Relaxed structures: PtZnSn2

Films of PtZnSn2 with (11-20) faces were cut to different thicknesses. Each has the bulk's composition, and bare surfaces. The in-plane lattice was held at the bulk's, and all atoms relaxed.

The (11-20) surface of PtZnSn2 (P-3m1), 4.4 Å film, relaxed in PBE (VASP):
8
Lattice="5.2311 0 0 0 7.6024 0 0 0 15.1952" pbc="T T F"
Sn 3.774 1.902 6.117
Sn 1.458 5.7 6.117
Zn 0 0 7.595
Pt 2.616 0 7.595
Zn 0 3.801 7.601
Pt 2.616 3.801 7.6
Sn 1.458 1.899 9.078
Sn 3.774 5.704 9.078

The (11-20) surface of PtZnSn2 (P-3m1), 6.6 Å film, relaxed in PBE (VASP):
12
Lattice="5.2311 0 0 0 7.6024 0 0 0 17.3904" pbc="T T F"
Sn 3.548 1.243 6.363
Sn 1.683 6.36 6.363
Zn 0 3.801 6.51
Pt 2.616 3.801 6.647
Zn 0 0 8.695
Pt 2.616 0 8.695
Sn 1.437 2.466 8.695
Sn 3.794 5.136 8.695
Pt 2.616 3.801 10.743
Zn 0 3.801 10.881
Sn 3.548 1.243 11.027
Sn 1.683 6.36 11.027

The (11-20) surface of PtZnSn2 (P-3m1), 8.8 Å film, relaxed in PBE (VASP):
16
Lattice="5.2311 0 0 0 7.6024 0 0 0 19.5856" pbc="T T F"
Sn 3.595 1.258 6.359
Sn 1.636 6.344 6.359
Zn 0 3.801 6.512
Pt 2.616 3.801 6.63
Zn 0 0 8.404
Pt 2.616 0 8.713
Sn 1.452 2.511 8.726
Sn 3.779 5.091 8.726
Sn 3.779 1.29 10.859
Pt 2.616 3.801 10.872
Sn 1.452 6.312 10.859
Zn 0 3.801 11.182
Pt 2.616 0 12.956
Zn 0 0 13.074
Sn 1.636 2.543 13.227
Sn 3.595 5.059 13.227
